Relaxed structures: YHfFe4

In YHfFe4, the spins of the Fe atoms were started parallel, alternating in sign from one plane of Fe to the next, or absent. The atoms, the lattice and the sizes of the moments relaxed in each state.

YHfFe4 (F-43m), spins ferromagnetic, relaxed in PBEsol (VASP):
{"group": "F-43m", "cell": {"a": 7.0}, "sites": [["Fe", "16e", 0.1243, 0.1243, 0.6243], ["Hf", "4c", 0.25, 0.25, 0.25], ["Y", "4a", 0, 0, 0]]}

YHfFe4 (started in F-43m), spins alternating (001) planes, relaxed in PBEsol (VASP):
{"group": "I-4m2", "cell": {"a": 4.871, "c": 6.999}, "sites": [["Fe", "8i", 0, 0.2468, 0.3748], ["Hf", "2d", 0, 0.5, 0.75], ["Y", "2a", 0, 0, 0]]}

YHfFe4 (F-43m), no spin, relaxed in PBEsol (VASP):
{"group": "F-43m", "cell": {"a": 6.897}, "sites": [["Fe", "16e", 0.1241, 0.1241, 0.6241], ["Hf", "4c", 0.25, 0.25, 0.25], ["Y", "4a", 0, 0, 0]]}
